Magnetic moments of Na4Cr5O12 (P-3)

The starting structure is that of Na4Ti5O12 (P-3), with Ti replaced by Cr.

VASP relaxed the atoms and the lattice in PBE+U, with PBE PAW potentials (O, Na_pv, Cr_pv), a 520 eV cutoff, Gaussian smearing of 0.05 eV, U = 3.7 eV on Cr d and 5×5×3 k-points along the computed cell's own vectors. r2SCAN was run once at that geometry, with no U, from the same starting spins. Its potential for Cr has the 3p shell in the core. The spins are collinear and spin–orbit coupling is left out, so no moment has an orbital part. An atom's moment is the part within a sphere round it, so the atoms' moments needn't add up to the cell's. In a test, such moments on V to Ni lay typically 0.2 to 0.4 μB from measured ordered moments. In a test, a search of spin orders like the one below ended with antiparallel spins for three in four known antiferromagnets, and with parallel ones for seven in eight ferromagnets.

Computing times, on virtual CPUs of a shared Intel Xeon server
Method | k-points | Work | Runs | Total CPU time
PBE+U (VASP) | 5×5×3 | 1 cell of 21 atoms, relaxed | 6 | 3.3 h
r2SCAN (VASP) | 5×5×3 | 1 cell of 21 atoms, fixed geometry | 1 | 33 min
A total includes any relaxation, mostly from another method's geometry, and further runs for band edges, spin states, other properties or references, whose cells and meshes can differ.

A machine-learned potential finds that the relaxed structure, once disturbed, distorts and gains about 6 meV per atom or more. In a metal, r2SCAN tends to overstate moments. The PBE+U formation energy is against the pure elements, each relaxed by the same method but with no U on Cr. It includes the fitted corrections of Wang et al. (2021) that the Materials Project uses: −0.687 eV for each O and −1.999 eV for each Cr. In a test on known compounds, such values lay typically 0.05 eV per atom from measured enthalpies, and over 0.18 in one case of ten. It doesn't show whether the crystal is stable against other compounds.

The crystal is trigonal (P-3). Its 21-atom cell in POSCAR format:
Na4Cr5O12
1.0
5.3001 0 0
-2.65 4.59 0
0 0 9.4302
O Na Cr
12 4 5
Direct
0.4277 0.0229 0.8788
0.5953 0.5723 0.8788
0.9771 0.4047 0.8788
0.7541 0.0892 0.621
0.9108 0.6649 0.621
0.0229 0.5953 0.1212
0.6649 0.7541 0.379
0.0892 0.3351 0.379
0.5723 0.9771 0.1212
0.3351 0.2459 0.621
0.4047 0.4277 0.1212
0.2459 0.9108 0.379
0.6667 0.3333 0.3954
0.3333 0.6667 0.6046
0 0 0.8131
0 0 0.1869
0.3333 0.6667 0.9849
0 0 0.5
0.3333 0.6667 0.2829
0.6667 0.3333 0.0151
0.6667 0.3333 0.7171

Spin moments in μB, in the same order of atoms:
PBE+U: −0.16 −0.16 −0.16 −0.14 −0.14 −0.16 −0.14 −0.14 −0.16 −0.14 −0.16 −0.14 0.00 0.00 0.00 0.00 2.48 2.50 2.17 2.48 2.17
r2SCAN: −0.10 −0.10 −0.10 −0.10 −0.10 −0.10 −0.10 −0.10 −0.10 −0.10 −0.10 −0.10 0.00 0.00 0.00 0.00 2.30 2.41 2.04 2.30 2.04

Net spin moment of the 21-atom cell: PBE+U gives 10.00 μB, r2SCAN gives 10.00 μB
Formation energy: PBE+U gives −1.956 eV/atom
Volume: PBE+U gives 10.92 Å³ per atom

In PBE+U the state given has parallel spins, and no gap or one of under 0.1 eV. Its spins started with sizes of 4 μB on Cr. The crystal was first relaxed from a start with parallel spins, and two other patterns of signs were then tried at that geometry. The first state is the one given. The nearest other had antiparallel spins that don't cancel, with a net moment of 3.86 μB for this cell, and lay 69 meV per atom of Cr above it. An order that wasn't tried may lie lower. The relaxation kept the symmetry of the atoms and their starting spins. Any distortions of under 0.02 Å were then averaged out.